Relaxed structures: Ti2MoSb

Films of Ti2MoSb with (110) faces were cut to different thicknesses. Each has the bulk's composition, and bare surfaces. Indices refer to the conventional cell of the ordered crystal (P4/mmm). The in-plane lattice was held at the bulk's, and all atoms relaxed.

Ti2MoSb (P4/mmm), relaxed in r2SCAN+SOC:
{"group": "P4/mmm", "cell": {"a": 3.443, "c": 5.824}, "sites": [["Mo", "1c", 0.5, 0.5, 0], ["Sb", "1d", 0.5, 0.5, 0.5], ["Ti", "2g", 0, 0, 0.2368]]}

The (110) surface of Ti2MoSb (P4/mmm), 4.8 Å film, relaxed in r2SCAN:
8
Lattice="5.8233 0 0 0 4.8698 0 0 0 15.4076" pbc="T T F"
Sb 2.912 0 6.066
Mo 0 0 6.629
Ti 1.397 2.435 6.731
Ti 4.426 2.435 6.731
Ti 1.397 0 8.677
Ti 4.426 0 8.677
Mo 0 2.435 8.779
Sb 2.912 2.435 9.342

The (110) surface of Ti2MoSb (P4/mmm), 4.8 Å film, relaxed in PBEsol:
8
Lattice="5.7953 0 0 0 4.8167 0 0 0 15.4076" pbc="T T F"
Sb 2.898 0 6.079
Mo 0 0 6.635
Ti 1.4 2.408 6.743
Ti 4.395 2.408 6.743
Ti 1.4 0 8.664
Ti 4.395 0 8.664
Mo 0 2.408 8.772
Sb 2.898 2.408 9.328

The (110) surface of Ti2MoSb (P4/mmm), 4.8 Å film, relaxed in r2SCAN+SOC:
8
Lattice="5.8243 0 0 0 4.8699 0 0 0 15.4076" pbc="T T F"
Sb 2.912 0 6.063
Mo 0 0 6.627
Ti 1.398 2.435 6.733
Ti 4.426 2.435 6.733
Ti 1.398 0 8.674
Ti 4.426 0 8.674
Mo 0 2.435 8.78
Sb 2.912 2.435 9.345

The (110) surface of Ti2MoSb (P4/mmm), 7.2 Å film, relaxed in r2SCAN:
12
Lattice="5.8233 0 0 0 4.8698 0 0 0 17.8153" pbc="T T F"
Sb 2.912 0 6.064
Ti 1.353 2.435 6.627
Ti 4.47 2.435 6.627
Mo 0 0 6.695
Ti 1.413 0 8.908
Ti 4.41 0 8.908
Mo 0 2.435 8.908
Sb 2.912 2.435 8.908
Mo 0 0 11.12
Ti 1.353 2.435 11.188
Ti 4.47 2.435 11.188
Sb 2.912 0 11.752

The (110) surface of Ti2MoSb (P4/mmm), 7.2 Å film, relaxed in PBEsol:
12
Lattice="5.7953 0 0 0 4.8167 0 0 0 17.8153" pbc="T T F"
Sb 2.898 0 6.103
Mo 0 0 6.715
Ti 1.347 2.408 6.652
Ti 4.448 2.408 6.652
Ti 1.408 0 8.908
Ti 4.388 0 8.908
Mo 0 2.408 8.908
Sb 2.898 2.408 8.908
Mo 0 0 11.101
Ti 1.347 2.408 11.163
Ti 4.448 2.408 11.163
Sb 2.898 0 11.712

The (110) surface of Ti2MoSb (P4/mmm), 7.2 Å film, relaxed in r2SCAN+SOC:
12
Lattice="5.8243 0 0 0 4.8699 0 0 0 17.8153" pbc="T T F"
Sb 2.912 0 6.064
Ti 1.353 2.435 6.628
Ti 4.471 2.435 6.628
Mo 0 0 6.695
Ti 1.413 0 8.908
Ti 4.412 0 8.908
Mo 0 2.435 8.908
Sb 2.912 2.435 8.908
Mo 0 0 11.12
Ti 1.353 2.435 11.187
Ti 4.471 2.435 11.187
Sb 2.912 0 11.752

The (110) surface of Ti2MoSb (P4/mmm), 9.6 Å film, relaxed in r2SCAN:
16
Lattice="5.8233 0 0 0 4.8698 0 0 0 20.2229" pbc="T T F"
Sb 2.912 0 6.025
Mo 0 0 6.668
Ti 1.355 2.435 6.654
Ti 4.468 2.435 6.654
Ti 1.407 0 8.812
Ti 4.416 0 8.812
Mo 0 2.435 8.93
Sb 2.912 2.435 8.955
Mo 0 0 11.293
Sb 2.912 0 11.268
Ti 1.407 2.435 11.411
Ti 4.416 2.435 11.411
Ti 1.355 0 13.568
Ti 4.468 0 13.568
Mo 0 2.435 13.554
Sb 2.912 2.435 14.198

The (110) surface of Ti2MoSb (P4/mmm), 9.6 Å film, relaxed in PBEsol:
16
Lattice="5.7953 0 0 0 4.8167 0 0 0 20.2229" pbc="T T F"
Sb 2.898 0 6.081
Mo 0 0 6.693
Ti 1.35 2.408 6.693
Ti 4.445 2.408 6.693
Ti 1.398 0 8.83
Ti 4.397 0 8.83
Mo 0 2.408 8.946
Sb 2.898 2.408 8.969
Mo 0 0 11.277
Sb 2.898 0 11.254
Ti 1.398 2.408 11.393
Ti 4.397 2.408 11.393
Ti 1.35 0 13.53
Ti 4.445 0 13.53
Mo 0 2.408 13.53
Sb 2.898 2.408 14.141

The (110) surface of Ti2MoSb (P4/mmm), 9.6 Å film, relaxed in r2SCAN+SOC:
16
Lattice="5.8243 0 0 0 4.8699 0 0 0 20.2229" pbc="T T F"
Sb 2.912 0 6.027
Mo 0 0 6.667
Ti 1.355 2.435 6.655
Ti 4.469 2.435 6.655
Ti 1.407 0 8.812
Ti 4.417 0 8.812
Mo 0 2.435 8.93
Sb 2.912 2.435 8.954
Mo 0 0 11.293
Sb 2.912 0 11.269
Ti 1.407 2.435 11.411
Ti 4.417 2.435 11.411
Ti 1.355 0 13.568
Ti 4.469 0 13.568
Mo 0 2.435 13.556
Sb 2.912 2.435 14.196

The (110) surface of Ti2MoSb (P4/mmm), 12.0 Å film, relaxed in r2SCAN:
20
Lattice="5.8233 0 0 0 4.8698 0 0 0 22.6305" pbc="T T F"
Sb 2.912 0 6.008
Ti 1.356 2.435 6.618
Ti 4.468 2.435 6.618
Mo 0 0 6.654
Ti 1.4 0 8.82
Ti 4.423 0 8.82
Mo 0 2.435 8.901
Sb 2.912 2.435 8.912
Mo 0 0 11.315
Sb 2.912 0 11.315
Ti 1.387 2.435 11.315
Ti 4.437 2.435 11.315
Mo 0 2.435 13.73
Sb 2.912 2.435 13.718
Ti 1.4 0 13.81
Ti 4.423 0 13.81
Mo 0 0 15.977
Ti 1.356 2.435 16.013
Ti 4.468 2.435 16.013
Sb 2.912 0 16.623

The (110) surface of Ti2MoSb (P4/mmm), 12.0 Å film, relaxed in PBEsol:
20
Lattice="5.7953 0 0 0 4.8167 0 0 0 22.6305" pbc="T T F"
Sb 2.898 0 6.08
Mo 0 0 6.695
Ti 1.351 2.408 6.672
Ti 4.445 2.408 6.672
Ti 1.393 0 8.852
Ti 4.402 0 8.852
Mo 0 2.408 8.928
Sb 2.898 2.408 8.941
Mo 0 0 11.315
Sb 2.898 0 11.315
Ti 1.373 2.408 11.315
Ti 4.422 2.408 11.315
Mo 0 2.408 13.702
Sb 2.898 2.408 13.689
Ti 1.393 0 13.778
Ti 4.402 0 13.778
Mo 0 0 15.936
Ti 1.351 2.408 15.958
Ti 4.445 2.408 15.958
Sb 2.898 0 16.551

The (110) surface of Ti2MoSb (P4/mmm), 12.0 Å film, relaxed in r2SCAN+SOC:
20
Lattice="5.8243 0 0 0 4.8699 0 0 0 22.6305" pbc="T T F"
Sb 2.912 0 6.009
Ti 1.355 2.435 6.618
Ti 4.469 2.435 6.618
Mo 0 0 6.654
Ti 1.4 0 8.821
Ti 4.424 0 8.821
Mo 0 2.435 8.902
Sb 2.912 2.435 8.911
Mo 0 0 11.315
Sb 2.912 0 11.315
Ti 1.387 2.435 11.315
Ti 4.437 2.435 11.315
Mo 0 2.435 13.729
Sb 2.912 2.435 13.72
Ti 1.4 0 13.809
Ti 4.424 0 13.809
Mo 0 0 15.977
Ti 1.355 2.435 16.013
Ti 4.469 2.435 16.013
Sb 2.912 0 16.621
